Relaxed structures: SiC

In SiC, one C atom in 20 (site 5 of 5) was replaced by B, N or P. All runs used one cell of 40 atoms, in which the atoms and the lattice relaxed.

B substituting for C (site 5 of 5) in SiC (P3m1), 1 in 20, relaxed in PBEsol (VASP):
{"group": "P3m1", "cell": {"a": 6.173, "c": 12.685}, "sites": [["B", "1a", 0, 0, 0.2527], ["C", "1a", 0, 0, 0.8497], ["C", "1b", "1/3", "2/3", 0.0493], ["C", "1b", "1/3", "2/3", 0.4502], ["C", "1c", "2/3", "1/3", 0.6527], ["C", "3d", 0.0001, 0.5, 0.2503], ["C", "3d", 0.0009, 0.5005, 0.8493], ["C", "3d", 0.1668, 0.3335, 0.6504], ["C", "3d", 0.3362, 0.1681, 0.0472], ["C", "3d", 0.3366, 0.1683, 0.4535], ["Si", "1a", 0, 0, 0.4056], ["Si", "1a", 0, 0, 0.9992], ["Si", "1b", "1/3", "2/3", 0.1994], ["Si", "1b", "1/3", "2/3", 0.6002], ["Si", "1c", "2/3", "1/3", 0.8007], ["Si", "3d", 0.0007, 0.5004, 0.9978], ["Si", "3d", 0.1667, 0.3334, 0.7994], ["Si", "3d", 0.3351, 0.1676, 0.6018], ["Si", "3d", 0.3396, 0.1698, 0.1962], ["Si", "3d", 0.5006, 0.0012, 0.401]]}

N substituting for C (site 5 of 5) in SiC (P3m1), 1 in 20, relaxed in PBEsol (VASP):
{"group": "P3m1", "cell": {"a": 6.154, "c": 12.562}, "sites": [["C", "1a", 0, 0, 0.8495], ["C", "1b", "1/3", "2/3", 0.0495], ["C", "1b", "1/3", "2/3", 0.4506], ["C", "1c", "2/3", "1/3", 0.6485], ["C", "3d", 0.0015, 0.5008, 0.2507], ["C", "3d", 0.1666, 0.3333, 0.6497], ["C", "3d", 0.3318, 0.1659, 0.0507], ["C", "3d", 0.3325, 0.1663, 0.4488], ["C", "3d", 0.5002, 0.0004, 0.8498], ["N", "1a", 0, 0, 0.2504], ["Si", "1a", 0, 0, 0.4034], ["Si", "1a", 0, 0, 0.9984], ["Si", "1b", "1/3", "2/3", 0.199], ["Si", "1b", "1/3", "2/3", 0.6014], ["Si", "1c", "2/3", "1/3", 0.7993], ["Si", "3d", 0.0004, 0.5002, 0.999], ["Si", "3d", 0.001, 0.5005, 0.4018], ["Si", "3d", 0.1668, 0.3335, 0.7996], ["Si", "3d", 0.3323, 0.1661, 0.6007], ["Si", "3d", 0.339, 0.1695, 0.1993]]}

P substituting for C (site 5 of 5) in SiC (P3m1), 1 in 20, spin-polarized, relaxed in PBEsol (VASP):
{"group": "P3m1", "cell": {"a": 6.222, "c": 12.715}, "sites": [["C", "1a", 0, 0, 0.849], ["C", "1b", "1/3", "2/3", 0.0482], ["C", "1b", "1/3", "2/3", 0.4498], ["C", "1c", "2/3", "1/3", 0.6535], ["C", "3d", 0.0012, 0.5006, 0.8481], ["C", "3d", 0.0013, 0.5006, 0.2501], ["C", "3d", 0.1669, 0.3337, 0.6501], ["C", "3d", 0.3373, 0.1686, 0.045], ["C", "3d", 0.3398, 0.1699, 0.455], ["P", "1a", 0, 0, 0.2538], ["Si", "1a", 0, 0, 0.4253], ["Si", "1a", 0, 0, 0.9978], ["Si", "1b", "1/3", "2/3", 0.198], ["Si", "1b", "1/3", "2/3", 0.6013], ["Si", "1c", "2/3", "1/3", 0.8009], ["Si", "3d", 0.002, 0.501, 0.9951], ["Si", "3d", 0.1667, 0.3334, 0.7989], ["Si", "3d", 0.3365, 0.1683, 0.6045], ["Si", "3d", 0.3684, 0.1842, 0.1916], ["Si", "3d", 0.5004, 0.0007, 0.4025]]}
